Tetragonal Hf4CO from first principles

This crystal was derived from Hf4CN (I41md) by replacing N by O.

How was it computed?
Our DFT code relaxed the cell in r2SCAN, with our DFT code's soft PAW datasets, plane waves to 500 eV, Gaussian smearing of 0.1 eV. That geometry also served for the hybrid HSE06 (our DFT code). A copy was also relaxed with PBEsol (our DFT code).

Computing times, on virtual CPUs of a shared AMD EPYC server
Method | k-points | One run
r2SCAN (our DFT code) | 6×6×6 | 2.4 min on 1 CPU
r2SCAN (VASP) | 6×6×6 | not given
PBEsol (our DFT code) | 6×6×6 | 90 s on 1 CPU
MS0 (VASP) | 6×6×6 | not given
r2SCAN+rVV10 (our DFT code) | 6×6×6 | 82 s on 1 CPU
HSE06 (our DFT code) | 6×6×6 | 4.8 min on 12 CPUs
One run is the wall time to compute the 12-atom cell from scratch, at fixed geometry with those k-points, plus any analysis of its bands, orbitals and charges, which differs between methods.

The formation energy's elemental references include diamond-cubic C. HSE06 tends to make a metal's bands too wide and its moments too large, so a GGA is often nearer to measurement. The density of states is a broadened average over interpolated bands, and can be 20% or more from the value at the Fermi level itself.

Where are the atoms?
The crystal is tetragonal (I41md). Its primitive cell in fractional coordinates:
a, b, c = 6.29, 6.29, 6.29 Å; α, β, γ = 105.8°, 105.8°, 117.09°
C 0.4929 0.4929 0
C 0.2429 0.7429 0.5
O 0.0019 0.0019 0
O 0.7519 0.2519 0.5
Hf 0.9527 0.747 0.2057
Hf 0.497 0.7912 0.2943
Hf 0.5412 0.747 0.7943
Hf 0.497 0.2027 0.7057
Hf 0.453 0.2476 0.2054
Hf 0.9976 0.2922 0.2946
Hf 0.0422 0.2476 0.7946
Hf 0.9976 0.703 0.7054

What does the calculation predict?
Method | Formation energy (eV/atom) | Volume per atom (Å³) | Density of states within 0.4 eV of E_F (states/eV per atom) | Highest phonon at Γ (cm⁻¹)
r2SCAN | −1.309 | 15.75 | 0.39 | n/a
HSE06 | n/a | n/a | 0.31 | n/a
PBEsol | −1.249 | 15.45 | 0.42 | 638

It has no band gap in r2SCAN, and the states at the Fermi level are mainly Hf d. It has none in HSE06 either.

What is known of its stability?
At 0 K, PBEsol finds a vibration that is very soft or unstable.